Relaxed structures: XeF4

In XeF4 at 4 GPa, every F atom was replaced by H, Cl or Br. Each began in the structure of XeF4, and the atoms and the lattice relaxed at 4 GPa within its symmetry.

XeF4 (I4/m), at 4 GPa, relaxed in r2SCAN+D3(BJ) (our DFT code):
{"group": "I4/m", "cell": {"a": 5.266, "c": 4.857}, "sites": [["F", "8h", 0.1733, 0.3219, 0.5], ["Xe", "2a", 0, 0, 0]]}

XeF4 (I4/m), at 4 GPa, relaxed in r2SCAN+D3(BJ)-ATM (our DFT code):
{"group": "I4/m", "cell": {"a": 5.27, "c": 4.862}, "sites": [["F", "8h", 0.1735, 0.322, 0.5], ["Xe", "2a", 0, 0, 0]]}

XeF4 (I4/m), at 4 GPa, relaxed in HSE06+D3(BJ) (VASP):
{"group": "I4/m", "cell": {"a": 5.279, "c": 4.907}, "sites": [["F", "8h", 0.1772, 0.3223, 0.5], ["Xe", "2a", 0, 0, 0]]}

XeCl4 (I4/m), at 4 GPa, relaxed in r2SCAN+D3(BJ) (our DFT code):
{"group": "I4/m", "cell": {"a": 6.751, "c": 5.96}, "sites": [["Cl", "8h", 0.0002, 0.353, 0.5], ["Xe", "2a", 0, 0, 0]]}

XeCl4 (I4/m), at 4 GPa, relaxed in rVV10 (our DFT code):
{"group": "I4/m", "cell": {"a": 6.718, "c": 5.938}, "sites": [["Cl", "8h", 0.0002, 0.3493, 0.5], ["Xe", "2a", 0, 0, 0]]}

XeCl4 (started in I4/m), at 4 GPa, relaxed in r2SCAN+D3(BJ)-ATM (our DFT code):
{"group": "I4/mmm", "cell": {"a": 6.76, "c": 5.969}, "sites": [["Cl", "8j", 0, 0.3532, 0.5], ["Xe", "2a", 0, 0, 0]]}

XeCl4 (I4/m), at 4 GPa, relaxed in HSE06+D3(BJ) (VASP):
{"group": "I4/m", "cell": {"a": 6.728, "c": 5.963}, "sites": [["Cl", "8h", 0.0005, 0.3548, 0.5], ["Xe", "2a", 0, 0, 0]]}

XeBr4 (I4/m), at 4 GPa, relaxed in r2SCAN+D3(BJ) (our DFT code):
{"group": "I4/m", "cell": {"a": 6.92, "c": 6.308}, "sites": [["Br", "8h", 0.038, 0.3356, 0.5], ["Xe", "2a", 0, 0, 0]]}

XeBr4 (I4/m), at 4 GPa, relaxed in rVV10 (our DFT code):
{"group": "I4/m", "cell": {"a": 6.741, "c": 6.36}, "sites": [["Br", "8h", 0.0494, 0.315, 0.5], ["Xe", "2a", 0, 0, 0]]}

XeBr4 (I4/m), at 4 GPa, relaxed in HSE06+D3(BJ) (VASP):
{"group": "I4/m", "cell": {"a": 6.927, "c": 6.248}, "sites": [["Br", "8h", 0.035, 0.3387, 0.5], ["Xe", "2a", 0, 0, 0]]}
